Relaxed structures: PdCuAl2

In PdCuAl2, every Pd atom was replaced by Li, Ag, Cd or Pt. Each began in the structure of PdCuAl2, and the atoms and the lattice relaxed within its symmetry.

LiCuAl2 (P-3m1), held on the lattice of PdCuAl2, relaxed in PBEsol (VASP):
{"group": "P-3m1", "cell": {"a": 3.736, "c": 5.201}, "sites": [["Al", "2d", "1/3", "2/3", 0.2917], ["Cu", "1b", 0, 0, 0.5], ["Li", "1a", 0, 0, 0]]}
